Relaxed structures: Cd3S2Se

Films of Cd3S2Se with (11-20) faces were cut to different thicknesses. Each has the bulk's composition, and bare surfaces. Indices refer to the conventional cell of the ordered crystal (P3m1). On the cubic axes of the simpler crystal in which S and Se aren't told apart, (11-20) is of the type {110}. The in-plane lattice was held at the bulk's, and all atoms relaxed.

The (11-20) surface of Cd3S2Se (P3m1), 4.3 Å film, relaxed in PBE (VASP):
12
Lattice="10.4388 0 0 0 7.3714 0 0 0 15.1279" pbc="T T F"
Se 9.449 1.407 6.174
S 2.489 3.894 6.385
S 5.947 6.293 6.391
Cd 7.061 1.022 7.185
Cd 0.15 3.531 7.213
Cd 3.61 5.967 7.225
Cd 3.61 2.282 7.903
Cd 7.061 4.708 7.943
Cd 0.15 7.216 7.915
S 2.489 0.209 8.743
S 5.947 2.607 8.737
Se 9.449 5.092 8.954

The (11-20) surface of Cd3S2Se (P3m1), 6.4 Å film, relaxed in PBE (VASP):
18
Lattice="10.4388 0 0 0 7.3714 0 0 0 17.2559" pbc="T T F"
Se 9.564 1.2 6.241
S 2.638 3.728 6.416
S 6.017 6.193 6.422
Cd 0.197 3.492 6.841
Cd 7.046 1.043 6.901
Cd 3.59 5.971 6.919
S 2.519 0.16 8.628
Cd 10.351 0.223 8.628
Cd 3.382 2.621 8.628
S 5.985 2.587 8.628
Se 9.46 5.047 8.628
Cd 6.757 5.078 8.628
Cd 3.59 5.971 10.337
Cd 7.046 1.043 10.355
Cd 0.197 3.492 10.415
S 2.638 3.728 10.84
S 6.017 6.193 10.833
Se 9.564 1.2 11.015

The (11-20) surface of Cd3S2Se (P3m1), 8.5 Å film, relaxed in PBE (VASP):
24
Lattice="10.4388 0 0 0 7.3714 0 0 0 19.3838" pbc="T T F"
Se 9.536 1.231 6.153
S 2.626 3.742 6.392
S 6.022 6.197 6.405
Cd 0.209 3.451 6.947
Cd 7.082 1.005 7.035
Cd 3.631 5.928 7.053
Cd 0.001 0.12 8.386
Cd 3.42 2.543 8.479
Cd 6.824 4.984 8.477
S 2.564 0.113 8.719
S 5.997 2.541 8.715
Se 9.501 5.004 8.719
Se 9.501 1.318 10.665
S 2.564 3.798 10.665
S 5.997 6.226 10.668
Cd 6.824 1.298 10.907
Cd 3.42 6.229 10.905
Cd 0.001 3.806 10.998
Cd 3.631 2.242 12.331
Cd 7.082 4.69 12.349
Cd 0.209 7.137 12.437
S 2.626 0.056 12.992
S 6.022 2.511 12.979
Se 9.536 4.917 13.231
